Relaxed structures: As4S3Se3

Sheets with different numbers of (100) layers were taken from layered As4S3Se3, stacked as in the bulk. Indices refer to the conventional cell of the ordered crystal (Cm). Each sheet stands free in vacuum, and its atoms and in-plane lattice relaxed.

As4S3Se3 (Cm), relaxed in PBE+D3(BJ) (VASP):
{"group": "Cm", "cell": {"a": 13.023, "b": 3.663, "c": 9.157, "beta": 96.01}, "sites": [["As", "2a", 0.1162, 0.5, 0.4463], ["As", "2a", 0.1937, 0, 0.1352], ["As", "2a", 0.2913, 0.5, 0.8585], ["As", "2a", 0.3856, 0, 0.5604], ["S", "2a", 0.0361, 0, 0.3024], ["S", "2a", 0.1274, 0.5, 0.963], ["S", "2a", 0.2273, 0, 0.6485], ["Se", "2a", 0.2791, 0.5, 0.3296], ["Se", "2a", 0.3718, 0, 0.0341], ["Se", "2a", 0.4716, 0.5, 0.722]]}

A sheet of As4S3Se3 (Cm), 1 layer, relaxed in PBE+D3(BJ) (VASP):
10
Lattice="9.2461 0 0 0 3.6552 0 0 0 18.641" pbc="T T F"
S 6.483 0 6.491
As 5.321 1.828 7.552
S 0.555 1.828 7.681
As 8.287 0 8.528
S 3.523 0 8.995
Se 6.63 1.828 9.646
As 1.695 1.828 9.791
Se 0.184 0 10.842
As 4.539 0 11.023
Se 3.21 1.828 12.164

A sheet of As4S3Se3 (Cm), 2 layers, relaxed in PBE+D3(BJ) (VASP):
20
Lattice="9.1945 0 0 0 3.6582 0 0 0 25.1162" pbc="T T F"
S 6.473 0 6.458
As 5.297 1.829 7.502
S 0.576 1.829 7.676
As 8.253 0 8.517
S 3.524 0 8.976
Se 6.578 1.829 9.612
As 1.707 1.829 9.792
Se 0.188 0 10.833
As 4.575 0 10.996
Se 3.243 1.829 12.15
S 7.135 1.829 13.012
As 5.919 0 14.046
S 1.184 0 14.171
As 8.877 1.829 15.022
S 4.207 1.829 15.477
Se 7.239 0 16.145
As 2.35 0 16.281
Se 0.868 1.829 17.344
As 5.205 1.829 17.525
Se 3.857 0 18.643

A sheet of As4S3Se3 (Cm), 3 layers, relaxed in PBE+D3(BJ) (VASP):
30
Lattice="9.176 0 0 0 3.6602 0 0 0 31.5914" pbc="T T F"
S 6.452 0 6.444
As 5.275 1.83 7.486
S 0.571 1.83 7.664
As 8.229 0 8.501
S 3.509 0 8.967
Se 6.556 1.83 9.596
As 1.697 1.83 9.782
Se 0.177 0 10.82
As 4.561 0 10.988
Se 3.23 1.83 12.14
S 7.145 1.83 12.987
As 5.92 0 14.009
S 1.198 0 14.165
As 8.87 1.83 15.015
S 4.218 1.83 15.449
Se 7.216 0 16.123
As 2.366 0 16.274
Se 0.88 1.83 17.332
As 5.244 1.83 17.493
Se 3.899 0 18.627
S 7.81 0 19.493
As 6.593 1.83 20.523
S 1.88 1.83 20.662
As 0.375 0 21.511
S 4.884 0 21.966
Se 7.912 1.83 22.625
As 3.037 1.83 22.774
Se 1.55 0 23.834
As 5.889 0 24.012
Se 4.547 1.83 25.136
